Relaxed structures: In2Te3

In In2Te3, one In atom in 14 (4-fold site) was replaced by Al, Zn or Sn. All runs used one cell of 35 atoms, in which the atoms and the lattice relaxed.

In2Te3 (P1), relaxed in r2SCAN+D3(BJ) (our DFT code):
35
Lattice="-3.727 2.1211 -10.5413 3.7837 10.6786 0.1453 7.5574 -8.5389 0.2496" pbc="T T T"
Te -0.078 2.125 -8.383
Te -0.077 6.396 -8.377
Te 3.7 -4.28 -8.261
Te 3.701 -0.009 -8.255
Te 3.703 4.262 -8.249
Te 3.704 8.533 -8.243
Te 7.482 2.128 -8.121
In 1.453 -2.131 -6.06
In 1.454 2.14 -6.054
In 1.455 6.411 -6.048
In 1.457 10.681 -6.042
In 5.232 -4.265 -5.932
In 5.233 0.006 -5.926
In 5.235 4.277 -5.92
Te 0.082 0 -4.717
Te 0.084 4.271 -4.711
Te 3.862 -2.134 -4.589
Te 3.863 2.137 -4.583
Te 3.865 6.408 -4.577
Te 7.643 0.003 -4.455
Te 7.644 4.274 -4.449
Te 2.315 -0.011 -1.384
Te 2.317 4.26 -1.378
Te 6.093 -6.416 -1.262
Te 6.095 -2.145 -1.256
Te 6.096 2.126 -1.25
Te 6.098 6.397 -1.244
Te 9.876 -0.008 -1.122
In 3.645 -2.141 0.116
In 3.646 2.13 0.122
In 3.648 6.401 0.128
In 7.424 -4.275 0.244
In 7.426 -0.004 0.25
In 7.427 4.267 0.256
In 11.206 2.133 0.383

In2Te3 (P1), relaxed in HSE06+D3(BJ) (our DFT code):
35
Lattice="-3.9139 1.9938 -10.0699 3.7111 10.4681 0.3181 7.4058 -8.3657 0.3577" pbc="T T T"
Te -0.381 2.007 -7.853
Te -0.379 6.193 -7.813
Te 3.32 -4.269 -7.694
Te 3.323 -0.083 -7.654
Te 3.325 4.103 -7.614
Te 3.327 8.289 -7.574
Te 7.029 2.014 -7.415
In 1.443 -2.1 -5.745
In 1.446 2.086 -5.705
In 1.448 6.272 -5.665
In 1.45 10.458 -5.626
In 5.147 -4.19 -5.546
In 5.15 -0.004 -5.506
In 5.152 4.182 -5.467
Te 0.062 -0.03 -4.377
Te 0.064 4.156 -4.337
Te 3.766 -2.12 -4.178
Te 3.768 2.066 -4.138
Te 3.77 6.252 -4.098
Te 7.472 -0.024 -3.939
Te 7.474 4.162 -3.899
Te 2.187 -0.039 -1.37
Te 2.19 4.147 -1.331
Te 5.889 -6.315 -1.211
Te 5.891 -2.129 -1.172
Te 5.894 2.057 -1.132
Te 5.896 6.243 -1.092
Te 9.598 -0.033 -0.933
In 3.441 -2.116 0.149
In 3.443 2.07 0.188
In 3.445 6.256 0.228
In 7.145 -4.205 0.347
In 7.147 -0.019 0.387
In 7.149 4.166 0.427
In 10.853 2.077 0.626

Al substituting for In (4-fold site) in In2Te3 (P1), 1 in 14, relaxed in r2SCAN+D3(BJ) (our DFT code) (doubtful: the cells may differ in a second way, such as a distortion that only some of them made, so their differences needn't come from the stated change):
35
Lattice="-3.7893 2.5612 -10.7487 3.7698 10.7332 -0.2786 7.41 -8.5562 0.723" pbc="T T T"
In -0.259 0.61 -10.327
In 3.412 2.748 -10.267
In 7.13 4.923 -10.216
Te -0.174 6.856 -8.678
Te 3.535 8.966 -8.599
Te 3.5 0.363 -8.264
Te -0.016 2.577 -8.293
Te 3.662 4.812 -8.339
Te 7.276 2.576 -8.092
Te 3.592 -3.809 -7.964
In 1.511 6.248 -6.495
In 1.458 10.61 -6.548
In 1.527 -2.302 -6.161
In 5.154 -0.128 -6.032
Al 1.211 2.113 -6.018
In 5.037 4.236 -5.964
In 5.107 -4.422 -5.687
Te 0.119 4.306 -4.911
Te 0.129 0.035 -4.838
Te 3.596 2.11 -4.801
Te 3.803 6.604 -4.833
Te 3.81 -2.075 -4.479
Te 7.51 0.002 -4.461
Te 7.485 4.298 -4.535
Te 2.346 4.599 -1.672
Te 6.031 6.798 -1.527
Te 2.257 0.208 -1.194
Te 6.022 2.366 -1.224
Te 5.905 -1.794 -1.126
Te 9.644 0.31 -0.96
Te 6.025 -6.194 -0.905
In 3.555 6.711 -0.189
In 3.471 2.462 -0.043
In 7.231 4.618 -0.031
In 7.231 -3.941 0.289

Al substituting for In (4-fold site) in In2Te3 (P1), 1 in 14, relaxed in rVV10 (our DFT code):
35
Lattice="-3.7993 2.2552 -10.3995 3.8497 10.881 0.0466 7.687 -8.7045 0.3299" pbc="T T T"
In -0.072 0.099 -10.237
Te -0.165 6.624 -8.292
Te 3.721 4.476 -8.177
Te 3.677 8.773 -8.179
Te 3.717 -4.253 -8.062
Te 3.706 0.054 -8.146
Te 0.042 2.259 -8.129
Te 7.544 2.242 -7.988
In 1.595 -2.147 -5.97
In 1.555 6.503 -6.006
In 1.534 10.871 -5.991
In 5.343 0.013 -5.794
Al 1.337 2.181 -5.8
In 5.305 4.37 -5.798
In 5.354 -4.389 -5.718
Te 0.184 0.075 -4.566
Te 3.756 2.192 -4.564
Te 0.17 4.306 -4.586
Te 3.982 6.619 -4.452
Te 3.991 -2.155 -4.356
Te 7.808 0 -4.278
Te 7.772 4.335 -4.287
Te 2.373 4.378 -1.545
Te 6.168 -2.154 -1.356
Te 2.365 0.02 -1.37
Te 6.161 2.184 -1.395
Te 6.195 6.573 -1.418
Te 6.2 -6.502 -1.311
Te 10.023 0.055 -1.229
In 3.698 6.565 -0.016
In 3.716 2.205 0.103
In 7.537 4.369 0.112
In 7.573 -4.326 0.194
In 7.521 0.028 0.183
In 11.369 2.201 0.355

Al substituting for In (4-fold site) in In2Te3 (P1), 1 in 14, relaxed in HSE06+D3(BJ) (VASP):
35
Lattice="-3.9176 2.2551 -10.1723 3.7614 10.4821 0.0302 7.2532 -8.2879 0.6482" pbc="T T T"
In 3.046 -1.718 -9.624
Te -0.344 6.525 -7.999
Te -0.274 2.316 -7.881
Te 3.318 4.482 -7.762
Te 3.368 8.631 -7.818
Te 3.211 0.331 -7.611
Te 3.263 -3.898 -7.541
Te 6.95 2.406 -7.441
In 1.449 6.131 -5.853
In 1.527 10.33 -5.947
Al 1.371 1.942 -5.819
In 1.399 -2.182 -5.677
In 5.065 4.13 -5.56
In 5.039 -0.024 -5.472
In 5.036 -4.262 -5.361
Te 0.168 4.014 -4.525
Te 0.118 0.082 -4.438
Te 3.544 2.135 -4.278
Te 3.748 6.317 -4.245
Te 3.705 -2.067 -4.072
Te 7.388 4.2 -3.973
Te 7.366 0.053 -3.895
Te 2.17 4.374 -1.417
Te 2.166 0.171 -1.313
Te 5.802 2.286 -1.196
Te 5.886 6.486 -1.243
Te 5.813 -1.904 -1.11
Te 5.767 -6.048 -0.988
Te 9.483 0.267 -0.9
In 3.421 6.446 0.048
In 3.371 2.261 0.165
In 3.379 -1.934 0.252
In 7.052 4.349 0.314
In 7.009 0.193 0.392
In 10.698 2.319 0.633

Zn substituting for In (4-fold site) in In2Te3 (P1), 1 in 14, relaxed in r2SCAN+D3(BJ) (our DFT code):
35
Lattice="-3.6337 2.3685 -10.525 3.753 10.6412 -0.1511 7.5706 -8.544 0.3823" pbc="T T T"
In 0.097 4.491 -10.384
In 0.082 0.37 -10.346
Te 0.028 6.641 -8.522
Te 3.792 8.736 -8.478
Te 3.832 4.511 -8.406
Te 3.81 0.206 -8.326
Te 7.572 2.328 -8.256
Te 0.115 2.352 -8.289
Te 3.815 -4.034 -8.212
In 1.436 10.612 -6.265
In 1.386 6.33 -6.119
Zn 1.345 2.127 -5.96
In 5.134 4.188 -5.971
In 5.254 -4.354 -5.858
In 1.421 -2.115 -5.923
In 5.158 -0.005 -5.901
Te 0.085 4.217 -4.793
Te 0.108 0.113 -4.724
Te 3.689 2.133 -4.715
Te 3.826 6.425 -4.71
Te 3.878 -2.148 -4.557
Te 7.6 4.249 -4.606
Te 7.607 0.017 -4.495
Te 2.403 4.331 -1.537
Te 6.151 6.541 -1.485
Te 2.38 0.124 -1.433
Te 6.106 2.239 -1.384
Te 6.121 -2.007 -1.307
Te 9.91 0.109 -1.277
Te 6.161 -6.279 -1.225
In 3.688 6.478 -0.133
In 7.475 4.338 0.027
In 7.482 0.075 0.15
In 7.52 -4.175 0.195
In 7.511 -8.453 0.339

Zn substituting for In (4-fold site) in In2Te3 (P1), 1 in 14, relaxed in rVV10 (our DFT code):
35
Lattice="-3.8231 2.1632 -10.2157 3.8754 10.8871 0.1415 7.7214 -8.6989 0.2536" pbc="T T T"
In -0.08 0.041 -10.055
In -0.085 4.293 -10.074
Te -0.184 6.529 -8.086
Te 3.679 -4.356 -7.988
Te 3.693 -0.029 -7.999
Te 3.706 4.385 -7.992
Te 3.691 8.686 -7.951
Te -0.048 2.173 -7.95
Te 7.541 2.171 -7.842
In 1.554 -2.13 -5.812
In 1.549 6.491 -5.792
In 1.584 10.883 -5.821
In 5.439 -4.388 -5.717
In 5.363 0.033 -5.661
Zn 1.423 2.179 -5.658
In 5.355 4.33 -5.646
Te 0.171 0.058 -4.465
Te 0.175 4.292 -4.459
Te 3.83 2.172 -4.424
Te 4.022 -2.204 -4.317
Te 4.017 6.559 -4.289
Te 7.859 0.009 -4.194
Te 7.853 4.344 -4.19
Te 2.361 -0.005 -1.474
Te 2.379 4.32 -1.509
Te 6.215 -6.517 -1.405
Te 6.183 -2.17 -1.372
Te 6.183 2.17 -1.378
Te 6.229 6.569 -1.338
Te 10.064 0.014 -1.247
In 3.72 6.528 0.047
In 7.592 4.348 0.149
In 7.612 -4.339 0.157
In 7.57 0.018 0.185
In 11.453 2.192 0.316

Zn substituting for In (4-fold site) in In2Te3 (P1), 1 in 14, relaxed in HSE06+D3(BJ) (our DFT code):
35
Lattice="-3.8673 2.0359 -9.8725 3.7003 10.469 0.2572 7.4129 -8.3735 0.3494" pbc="T T T"
In -0.39 -0.033 -9.672
Te -0.384 6.223 -7.697
Te 3.343 -4.254 -7.561
Te -0.247 2.04 -7.61
Te 3.346 -0.095 -7.548
Te 3.333 4.17 -7.519
Te 3.334 8.302 -7.472
Te 7.044 2.03 -7.322
In 1.489 -2.023 -5.62
In 1.486 6.233 -5.581
In 1.497 10.465 -5.559
In 5.205 -4.223 -5.448
In 5.146 0.026 -5.382
Zn 1.333 2.088 -5.431
In 5.132 4.181 -5.357
Te 0.116 0.029 -4.26
Te 0.121 4.136 -4.255
Te 3.651 2.08 -4.174
Te 3.822 -2.134 -4.077
Te 3.814 6.307 -4.019
Te 7.511 -0.027 -3.889
Te 7.49 4.156 -3.848
Te 2.205 -0.026 -1.39
Te 2.22 4.14 -1.408
Te 5.919 -6.286 -1.269
Te 5.886 -2.109 -1.217
Te 5.876 2.061 -1.22
Te 5.909 6.289 -1.149
Te 9.574 -0.013 -1.001
In 3.472 2.043 0.197
In 3.445 6.264 0.151
In 7.2 -4.196 0.291
In 7.17 4.152 0.317
In 7.126 0 0.357
In 10.864 2.082 0.537

Sn substituting for In (4-fold site) in In2Te3 (P1), 1 in 14, relaxed in r2SCAN+D3(BJ) (our DFT code) (doubtful):
35
Lattice="-3.9678 2.0272 -10.5677 3.753 10.5938 0.3301 7.5024 -8.4688 0.3884" pbc="T T T"
In -0.489 8.363 -10.226
In 3.294 6.264 -10.062
In 3.249 1.993 -10.044
Te -0.444 2.039 -8.358
Te -0.366 6.228 -8.204
Te 3.335 -4.297 -8.105
Te 3.363 8.376 -7.977
Te 3.387 -0.056 -7.939
Te 3.407 4.144 -7.923
Te 7.137 2.043 -7.779
Sn 1.599 2.101 -6.198
In 1.483 -2.112 -6.135
In 5.263 -4.162 -5.975
In 1.443 6.339 -6
In 1.414 10.593 -5.954
In 5.13 0.076 -5.666
In 5.115 4.225 -5.619
Te 0.085 0.014 -4.783
Te 0.1 4.128 -4.715
Te 3.82 -2.185 -4.48
Te 3.786 6.418 -4.383
Te 7.594 4.288 -4.26
Te 7.566 -0.031 -4.221
Te 3.817 2.12 -4.193
Te 2.188 -0.058 -1.41
Te 2.221 4.224 -1.27
Te 5.96 -6.433 -1.204
Te 5.982 -2.183 -1.051
Te 6.007 2.09 -1.031
Te 5.938 6.306 -1.033
Te 9.694 -0.047 -0.813
In 3.441 -2.149 0.174
In 3.472 2.074 0.178
In 7.22 -4.334 0.379
In 10.994 2.088 0.702

Sn substituting for In (4-fold site) in In2Te3 (P1), 1 in 14, relaxed in rVV10 (our DFT code):
35
Lattice="-3.9961 2.1159 -10.3045 3.9008 10.8697 0.2405 7.7283 -8.6667 0.3471" pbc="T T T"
Te -0.409 2.138 -8.157
Te -0.32 6.483 -8.039
Te 3.516 -4.365 -7.904
Te 3.564 0.004 -7.859
Te 3.545 4.31 -7.878
Te 3.552 8.689 -7.854
Te 7.405 2.175 -7.687
Sn 1.678 2.143 -5.982
In 1.559 -2.205 -5.882
In 1.56 6.469 -5.821
In 1.589 10.825 -5.822
In 5.425 -4.33 -5.683
In 5.415 0.023 -5.589
In 5.442 4.313 -5.608
Te 0.168 0.011 -4.5
Te 0.168 4.246 -4.468
Te 3.994 -2.194 -4.266
Te 4.008 6.507 -4.253
Te 7.896 -0.019 -4.073
Te 4.087 2.176 -4.087
Te 7.917 4.344 -4.065
Te 2.244 -0.001 -1.5
Te 2.265 4.363 -1.404
Te 6.117 -6.521 -1.289
Te 6.154 -2.193 -1.249
Te 6.125 2.192 -1.246
Te 6.14 6.523 -1.232
Te 10.019 0.019 -1.073
In 3.595 -2.164 0.079
In 3.597 2.199 0.136
In 3.628 6.538 0.184
In 7.469 -4.352 0.319
In 7.499 0.005 0.313
In 7.502 4.398 0.35
In 11.371 2.194 0.515

Sn substituting for In (4-fold site) in In2Te3 (P1), 1 in 14, relaxed in HSE06+D3(BJ) (our DFT code):
35
Lattice="-4.0094 2.0128 -10.1471 3.7293 10.4167 0.3211 7.347 -8.2923 0.4831" pbc="T T T"
In -0.637 8.279 -9.869
Te -0.517 2.055 -7.942
Te -0.482 6.202 -7.828
Te 3.17 -4.173 -7.638
Te 3.211 0.001 -7.586
Te 3.224 4.134 -7.562
Te 3.226 8.312 -7.57
Te 6.889 2.082 -7.319
In 1.446 -2.107 -5.784
Sn 1.535 2.045 -5.818
In 1.455 6.192 -5.726
In 1.461 10.362 -5.691
In 5.131 -4.16 -5.538
In 5.101 0.018 -5.415
In 5.094 4.136 -5.377
Te 0.071 0 -4.417
Te 0.095 4.07 -4.374
Te 3.737 -2.123 -4.126
Te 3.746 6.271 -4.078
Te 3.766 2.063 -3.952
Te 7.458 4.177 -3.855
Te 7.439 -0.02 -3.849
Te 2.12 -0.002 -1.389
Te 2.152 4.194 -1.327
Te 5.805 -6.243 -1.134
Te 5.83 -2.097 -1.094
Te 5.841 2.121 -1.065
Te 5.827 6.249 -1.053
Te 9.496 0.044 -0.795
In 3.338 -2.077 0.167
In 3.353 2.105 0.196
In 7.035 -4.168 0.45
In 7.009 0.019 0.482
In 7.082 4.207 0.508
In 10.75 2.116 0.763
